Relaxed structures: Sn3Ge2S5Se5

In Sn3Ge2S5Se5, one S atom in 10 (site 2 of 5) was replaced by P or Te. All runs used one cell of 30 atoms, in which the atoms and the lattice relaxed.

Sn3Ge2S5Se5 (P1), relaxed in r2SCAN+D3(BJ):
30
Lattice="0.0025 7.3114 0.0013 1.9803 -0.0007 -8.5566 -11.2121 -1.8314 0.0926" pbc="T T T"
S -6.819 1.826 -8.285
S -6.818 5.481 -8.285
Se -1.362 1.826 -8.193
Se -1.361 5.482 -8.192
Ge 0.269 -0.002 -7.445
Ge 0.27 3.654 -7.445
S -9.361 -0.005 -6.745
S -9.36 3.651 -6.745
Se -4.149 -0.001 -6.439
Se -4.148 3.655 -6.439
Sn -2.344 1.826 -5.727
Sn -2.342 5.482 -5.726
S -0.604 -0.002 -5.169
S -0.603 3.654 -5.169
Se -6.833 1.826 -4.602
Se -6.832 5.482 -4.601
Sn -5.027 -0.002 -3.903
Sn -5.025 3.654 -3.902
S -3.297 1.826 -3.311
S -3.296 5.482 -3.311
Se -9.5 -0.002 -2.769
Se -9.498 3.654 -2.768
Sn -7.699 1.826 -2.056
Sn -7.698 5.481 -2.056
S -5.976 -0.002 -1.473
S -5.974 3.653 -1.472
Se -0.784 -0.001 -1.204
Se -0.783 3.655 -1.204
Ge -10.361 -0.006 -0.384
Ge -10.36 3.65 -0.384

Sn3Ge2S5Se5 (P1), relaxed in rVV10:
30
Lattice="0.0016 7.5091 0.0011 2.1919 -0.0008 -8.5282 -11.3333 -1.8797 0.3415" pbc="T T T"
Se -1.231 1.877 -8.165
Se -1.231 5.631 -8.165
S -6.654 1.873 -7.992
S -6.653 5.628 -7.991
Ge 0.436 -0.001 -7.389
Ge 0.437 3.754 -7.388
S -9.276 -0.004 -6.409
Se -4.107 -0.001 -6.363
S -9.275 3.751 -6.409
Se -4.106 3.754 -6.363
Sn -2.253 1.876 -5.645
Sn -2.252 5.631 -5.644
S -0.482 -0.001 -5.062
S -0.481 3.753 -5.062
Se -6.853 1.875 -4.459
Se -6.852 5.63 -4.458
Sn -4.997 -0.002 -3.764
Sn -4.996 3.753 -3.763
S -3.224 1.876 -3.175
S -3.223 5.63 -3.175
Se -9.563 -0.002 -2.58
Se -9.562 3.752 -2.58
Sn -7.726 1.875 -1.85
Sn -7.725 5.629 -1.85
S -5.954 -0.002 -1.27
S -5.953 3.752 -1.27
Se -0.789 0 -1.236
Se -0.788 3.755 -1.235
Ge -10.454 -0.002 -0.13
Ge -10.453 3.752 -0.13

P substituting for S (site 2 of 5) in Sn3Ge2S5Se5 (P1), 1 in 10, spin-polarized, relaxed in r2SCAN+D3(BJ):
30
Lattice="-0.0045 7.3158 -0.0132 2.0424 0.0131 -8.5065 -11.2151 -1.8238 0.1749" pbc="T T T"
S -6.742 1.845 -8.216
S -6.77 5.509 -8.2
Se -1.308 1.875 -8.139
Se -1.313 5.48 -8.133
Ge 0.324 3.68 -7.4
Ge 0.364 0.034 -7.349
S -9.263 0.063 -6.635
S -9.267 3.639 -6.643
Se -4.136 -0.002 -6.369
Se -4.082 3.658 -6.342
Sn -2.274 1.82 -5.641
Sn -2.286 5.492 -5.637
P -0.504 0.005 -5.099
S -0.528 3.667 -5.103
Se -6.812 1.839 -4.556
Se -6.817 5.486 -4.556
Sn -5.002 0.007 -3.84
Sn -5.005 3.663 -3.815
S -3.3 1.841 -3.219
S -3.304 5.489 -3.219
Se -9.526 -0.005 -2.729
Se -9.526 3.672 -2.733
Sn -7.703 1.837 -2.029
Sn -7.711 5.496 -2.023
S -5.993 0.011 -1.421
S -6.006 3.67 -1.409
Se -0.806 0.002 -1.173
Se -0.797 3.66 -1.225
Ge -10.366 0.019 -0.318
Ge -10.372 3.655 -0.325

P substituting for S (site 2 of 5) in Sn3Ge2S5Se5 (P1), 1 in 10, spin-polarized, relaxed in rVV10 (doubtful):
30
Lattice="-0.0115 7.5842 -0.0223 2.3253 0.0224 -8.4659 -11.2053 -1.8795 0.5513" pbc="T T T"
Se -1.113 1.936 -8.06
Se -1.124 5.697 -8.07
S -6.379 1.922 -7.82
S -6.412 5.736 -7.794
Ge 0.574 0.05 -7.256
Ge 0.552 3.827 -7.347
Se -3.964 0.007 -6.222
S -8.986 0.09 -6.172
S -8.997 3.775 -6.181
Se -3.911 3.805 -6.191
Sn -2.061 1.903 -5.476
Sn -2.068 5.713 -5.489
S -0.291 3.815 -4.986
P -0.278 0.021 -4.923
Se -6.711 1.918 -4.341
Se -6.736 5.693 -4.335
Sn -4.872 0.015 -3.646
Sn -4.872 3.811 -3.616
S -3.138 1.921 -3.011
S -3.147 5.701 -3.02
Se -9.482 -0.007 -2.442
Se -9.489 3.833 -2.445
Sn -7.627 1.916 -1.751
Sn -7.636 5.709 -1.735
Se -0.796 3.79 -1.273
S -5.875 0.025 -1.151
Se -0.817 -0.002 -1.188
S -5.891 3.815 -1.134
Ge -10.346 0.027 0.063
Ge -10.356 3.8 0.055

Te substituting for S (site 2 of 5) in Sn3Ge2S5Se5 (P1), 1 in 10, relaxed in r2SCAN+D3(BJ):
30
Lattice="0.0012 7.3637 0.0005 1.966 -0.0002 -8.601 -11.3374 -1.8426 0.0424" pbc="T T T"
S -6.931 1.837 -8.37
S -6.956 5.523 -8.375
Se -1.401 1.835 -8.264
Se -1.398 5.528 -8.265
Ge 0.273 -0.001 -7.544
Ge 0.223 3.681 -7.527
S -9.482 0.027 -6.888
S -9.48 3.651 -6.889
Se -4.241 -0.002 -6.509
Se -4.254 3.682 -6.511
Sn -2.452 1.869 -5.805
Sn -2.449 5.493 -5.807
S -0.679 3.681 -5.259
Te -0.486 0 -4.912
Se -6.935 1.835 -4.634
Se -6.944 5.527 -4.638
Sn -5.115 -0.002 -3.964
Sn -5.145 3.682 -3.947
S -3.428 1.867 -3.367
S -3.427 5.495 -3.369
Se -9.558 0.023 -2.798
Se -9.556 3.656 -2.799
Sn -7.745 1.837 -2.057
Sn -7.78 5.523 -2.073
S -6.042 -0.013 -1.513
S -6.059 3.692 -1.498
Se -0.771 0 -1.228
Se -0.777 3.682 -1.237
Ge -10.465 0.021 -0.441
Ge -10.465 3.657 -0.443

Te substituting for S (site 2 of 5) in Sn3Ge2S5Se5 (P1), 1 in 10, relaxed in rVV10:
30
Lattice="0.003 7.5758 0.0017 2.1824 -0.0012 -8.5512 -11.4459 -1.8984 0.3025" pbc="T T T"
Se -1.277 1.899 -8.226
Se -1.27 5.676 -8.225
S -6.755 1.885 -8.031
S -6.787 5.678 -8.047
Ge 0.424 -0.001 -7.493
Ge 0.404 3.788 -7.458
S -9.379 0.041 -6.537
S -9.371 3.734 -6.536
Se -4.202 -0.005 -6.413
Se -4.214 3.787 -6.414
Sn -2.358 1.926 -5.713
Sn -2.354 5.644 -5.713
S -0.545 3.784 -5.139
Te -0.343 -0.002 -4.781
Se -6.955 5.687 -4.469
Se -6.946 1.884 -4.449
Sn -5.072 -0.004 -3.802
Sn -5.105 3.786 -3.784
S -3.342 1.922 -3.217
S -3.341 5.647 -3.22
Se -9.591 0.039 -2.591
Se -9.588 3.741 -2.591
Sn -7.726 1.887 -1.798
Sn -7.793 5.681 -1.841
S -5.993 -0.027 -1.279
Se -0.795 0.001 -1.275
S -6.008 3.807 -1.268
Se -0.786 3.788 -1.284
Ge -10.555 0.028 -0.18
Ge -10.553 3.75 -0.181
